Relaxed structures: LiAl

Biaxial strain was applied to LiAl in the (111) plane. Positive strain is tensile. The atoms and the rest of the lattice relaxed, so that the only stress is the imposed one.

LiAl (Fd-3m), -2% biaxial strain in the (111) plane, relaxed in PBEsol (VASP):
{"group": "R-3m", "cell": {"a": 4.38, "c": 11.004}, "sites": [["Al", "6c", 0, 0, 0.1247], ["Li", "6c", 0, 0, 0.3743]]}

LiAl (Fd-3m), -2% biaxial strain in the (111) plane, relaxed in PBE (GPAW):
{"group": "R-3m", "cell": {"a": 4.412, "c": 11.075}, "sites": [["Al", "6c", 0, 0, 0.1249], ["Li", "6c", 0, 0, 0.3744]]}

LiAl (Fd-3m), -2% biaxial strain in the (111) plane, relaxed in r2SCAN (GPAW):
{"group": "R-3m", "cell": {"a": 4.404, "c": 11.047}, "sites": [["Al", "6c", 0, 0, 0.125], ["Li", "6c", 0, 0, 0.3745]]}

LiAl (Fd-3m), -1% biaxial strain in the (111) plane, relaxed in PBEsol (VASP):
{"group": "R-3m", "cell": {"a": 4.424, "c": 10.978}, "sites": [["Al", "6c", 0, 0, 0.1248], ["Li", "6c", 0, 0, 0.3747]]}

LiAl (Fd-3m), -1% biaxial strain in the (111) plane, relaxed in PBE (GPAW):
{"group": "R-3m", "cell": {"a": 4.457, "c": 11.051}, "sites": [["Al", "6c", 0, 0, 0.375], ["Li", "6c", 0, 0, 0.1253]]}

LiAl (Fd-3m), -1% biaxial strain in the (111) plane, relaxed in r2SCAN (GPAW):
{"group": "R-3m", "cell": {"a": 4.449, "c": 11.03}, "sites": [["Al", "6c", 0, 0, 0.375], ["Li", "6c", 0, 0, 0.1252]]}

LiAl (Fd-3m), +1% biaxial strain in the (111) plane, relaxed in PBEsol (VASP):
{"group": "R-3m", "cell": {"a": 4.514, "c": 10.919}, "sites": [["Al", "6c", 0, 0, 0.3749], ["Li", "6c", 0, 0, 0.1247]]}

LiAl (Fd-3m), +1% biaxial strain in the (111) plane, relaxed in PBE (GPAW):
{"group": "R-3m", "cell": {"a": 4.547, "c": 11.004}, "sites": [["Al", "6c", 0, 0, 0.375], ["Li", "6c", 0, 0, 0.1248]]}

LiAl (Fd-3m), +1% biaxial strain in the (111) plane, relaxed in r2SCAN (GPAW):
{"group": "R-3m", "cell": {"a": 4.539, "c": 10.988}, "sites": [["Al", "6c", 0, 0, 0.375], ["Li", "6c", 0, 0, 0.1248]]}

LiAl (Fd-3m), +2% biaxial strain in the (111) plane, relaxed in PBEsol (VASP):
{"group": "R-3m", "cell": {"a": 4.558, "c": 10.898}, "sites": [["Al", "6c", 0, 0, 0.3749], ["Li", "6c", 0, 0, 0.1245]]}

LiAl (Fd-3m), +2% biaxial strain in the (111) plane, relaxed in PBE (GPAW):
{"group": "R-3m", "cell": {"a": 4.592, "c": 10.986}, "sites": [["Al", "6c", 0, 0, 0.375], ["Li", "6c", 0, 0, 0.1247]]}

LiAl (Fd-3m), +2% biaxial strain in the (111) plane, relaxed in r2SCAN (GPAW):
{"group": "R-3m", "cell": {"a": 4.584, "c": 10.974}, "sites": [["Al", "6c", 0, 0, 0.3751], ["Li", "6c", 0, 0, 0.1247]]}

LiAl (Fd-3m), +2% biaxial strain in the (111) plane, other dimensions held, relaxed in PBEsol (VASP):
{"group": "R-3m", "cell": {"a": 4.558, "c": 10.947}, "sites": [["Al", "6c", 0, 0, 0.3749], ["Li", "6c", 0, 0, 0.1246]]}

LiAl (Fd-3m), +2% biaxial strain in the (111) plane, other dimensions held, relaxed in PBE (GPAW):
{"group": "R-3m", "cell": {"a": 4.592, "c": 11.027}, "sites": [["Al", "6c", 0, 0, 0.3751], ["Li", "6c", 0, 0, 0.1247]]}

LiAl (Fd-3m), +2% biaxial strain in the (111) plane, other dimensions held, relaxed in r2SCAN (GPAW):
{"group": "R-3m", "cell": {"a": 4.584, "c": 11.009}, "sites": [["Al", "6c", 0, 0, 0.3751], ["Li", "6c", 0, 0, 0.1247]]}
